Relaxed structures: GaSb

In GaSb, a fraction x of the Sb atoms was replaced by N. Every composition used one cell of 8 atoms with 4 of these sites, and the atoms and the lattice relaxed.

Ga4Sb3N (P-43m), relaxed in PBEsol (VASP):
{"group": "P-43m", "cell": {"a": 5.712}, "sites": [["Ga", "4e", 0.2084, 0.2084, 0.2084], ["N", "1a", 0, 0, 0], ["Sb", "3c", 0, 0.5, 0.5]]}

Ga2SbN (P-4m2), relaxed in PBEsol (VASP):
{"group": "P-4m2", "cell": {"a": 3.471, "c": 6.252}, "sites": [["Ga", "2g", 0, 0.5, 0.1582], ["N", "1b", 0.5, 0.5, 0], ["Sb", "1d", 0, 0, 0.5]]}

Ga4SbN3 (P-43m), relaxed in PBEsol (VASP):
{"group": "P-43m", "cell": {"a": 4.929}, "sites": [["Ga", "4e", 0.2161, 0.2161, 0.7839], ["N", "3d", 0, 0, 0.5], ["Sb", "1b", 0.5, 0.5, 0.5]]}

Ga4SbN3 (P-43m), relaxed in PBE (GPAW):
{"group": "P-43m", "cell": {"a": 5.019}, "sites": [["Ga", "4e", 0.2177, 0.2177, 0.7823], ["N", "3d", 0, 0, 0.5], ["Sb", "1b", 0.5, 0.5, 0.5]]}

GaN (F-43m), relaxed in PBE (GPAW):
{"group": "F-43m", "cell": {"a": 4.599}, "sites": [["Ga", "4a", 0, 0, 0], ["N", "4d", 0.25, 0.25, 0.75]]}
